Computed properties of Ga2Si2Se7 (C2/m)

Ga2Si2Se7 was derived from Ga2Si2O7 (C2/m) by replacing O by Se.

The geometry is from r2SCAN (VASP, 520 eV cutoff) under symmetry constraints. Single-point runs followed with G0W0@HSE06 (VASP). Values from PBEsol (VASP) follow a separate relaxation.

Computing times, on virtual CPUs of a shared Intel Xeon server
Method | k-points | One run
r2SCAN (VASP) | 4×4×4 | 4.4 min on 2 CPUs
PBEsol (VASP) | 4×4×4 | 4.1 min on 1 CPU
rMGGAC (VASP) | 4×4×4 | 6.3 min on 6 CPUs
SCAN (VASP) | 4×4×4 | 3.6 min on 6 CPUs
HSE06 (VASP) | 3×3×3 | 6.1 min on 16 CPUs
HSEsol (VASP) | 3×3×3 | 6.1 min on 16 CPUs
G0W0@HSE06 (VASP) | 2×2×3 | 48 min on 16 CPUs
evGW0@r2SCAN (VASP) | 2×2×3 | 79 min on 16 CPUs
One run is the wall time to compute the 11-atom cell from scratch, at fixed geometry with those k-points, plus any analysis of its bands, orbitals and charges, which differs between methods. Semilocal runs correct the energies, forces and stresses of HSE06 (VASP) and HSEsol (VASP) for a coarse k-mesh, and a single run's time leaves them out.

The cell's proportions changed by 47% as it relaxed. A machine-learned potential finds that this structure, once disturbed, distorts and gains at least 167 meV per atom. The G0W0@HSE06 k-mesh misses a band edge, which was reached by a step of 0.35 eV along the r2SCAN bands.

Property | r2SCAN | G0W0@HSE06 | PBEsol
Band gap (eV) | 0.23 | 0.97 | 0.00
Formation energy (eV/atom) | −0.300 | n/a | −0.216
Volume per atom (Å³) | 25.68 | n/a | 24.91
Bulk modulus (GPa) | 44 | n/a | 43
Shear modulus (GPa) | 20 | n/a | 16
Debye temperature from elasticity (K) | 240 | n/a | 217

The self-consistent evGW0@r2SCAN in the program VASP gives a band gap of 0.85 eV.

At 0 K, PBEsol finds it unstable, with imaginary vibration at the zone centre (down to 125i cm⁻¹).

The crystal is monoclinic (C2/m). Its primitive cell in POSCAR format:
Ga2Si2Se7
1.0
5.0075 -4.998 -0.5278
5.0075 4.998 -0.5278
-2.6665 0 5.9253
Se Si Ga
7 2 2
Direct
0 0 0.5
0.4425 0.4425 0.7078
0.5575 0.5575 0.2922
0.0432 0.4074 0.2112
0.9568 0.5926 0.7888
0.5926 0.9568 0.7888
0.4074 0.0432 0.2112
0.186 0.186 0.3887
0.814 0.814 0.6113
0.6855 0.3145 0
0.3145 0.6855 0